Relaxed structures: In3N2As

The amount of Si in In3N2As was varied, by putting it in place of one As atom in cells of 36 and 24 atoms. In each cell the atoms and the lattice relaxed.

In3N2As (P63mc), relaxed in PBE (VASP):
{"group": "P6_3mc", "cell": {"a": 3.779, "c": 19.344}, "sites": [["As", "2b", "1/3", "2/3", 0.1207], ["In", "2b", "1/3", "2/3", 0.3353], ["In", "2b", "1/3", "2/3", 0.6911], ["In", "2b", "1/3", "2/3", 0.9796], ["N", "2b", "1/3", "2/3", 0.4493], ["N", "2b", "1/3", "2/3", 0.8038]]}

Si substituting for As in In3N2As (P63mc), 16.7% Si, spin-polarized, relaxed in PBE (VASP):
{"group": "P31m", "cell": {"a": 6.521, "c": 19.376}, "sites": [["As", "2b", "1/3", "2/3", 0.1213], ["As", "3c", 0, 0.3335, 0.6205], ["In", "1a", 0, 0, 0.3363], ["In", "1a", 0, 0, 0.6906], ["In", "1a", 0, 0, 0.982], ["In", "2b", "1/3", "2/3", 0.3355], ["In", "2b", "1/3", "2/3", 0.6907], ["In", "2b", "1/3", "2/3", 0.9799], ["In", "3c", 0, 0.3199, 0.1916], ["In", "3c", 0, 0.3331, 0.8353], ["In", "3c", 0, 0.3337, 0.4803], ["N", "1a", 0, 0, 0.4499], ["N", "1a", 0, 0, 0.8029], ["N", "2b", "1/3", "2/3", 0.4495], ["N", "2b", "1/3", "2/3", 0.803], ["N", "3c", 0, 0.3339, 0.3042], ["N", "3c", 0, 0.334, 0.9485], ["Si", "1a", 0, 0, 0.1175]]}

Si substituting for As in In3N2As (P63mc), 25% Si, spin-polarized, relaxed in PBE (VASP):
24
Lattice="3.7416 0 0 -1.8708 3.2403 0 0 0 39.1474" pbc="T T T"
Si 0 2.16 2.306
In 1.871 1.08 3.783
N 1.871 1.08 5.962
In 0 2.16 6.593
N 0 2.16 8.806
In 1.871 1.08 9.397
As 1.871 1.08 12.151
In 0 2.16 13.566
N 0 2.16 15.738
In 1.871 1.08 16.368
N 1.871 1.08 18.577
In 0 2.16 19.172
As 0 2.16 21.918
In 1.871 1.08 23.331
N 1.871 1.08 25.501
In 0 2.16 26.136
N 0 2.16 28.346
In 1.871 1.08 28.938
As 1.871 1.08 31.693
In 0 2.16 33.118
N 0 2.16 35.276
In 1.871 1.08 35.94
N 1.871 1.08 38.117
In 0 2.16 38.787
